Relaxed structures: TiAl3

In TiAl3, every Ti atom was replaced by Nb or Ag. Each began in the structure of TiAl3, and the atoms and the lattice relaxed within its symmetry.

TiAl3 (I4/mmm), relaxed in AM05 (VASP):
{"group": "I4/mmm", "cell": {"a": 3.815, "c": 8.547}, "sites": [["Al", "2b", 0, 0, 0.5], ["Al", "4d", 0, 0.5, 0.25], ["Ti", "2a", 0, 0, 0]]}
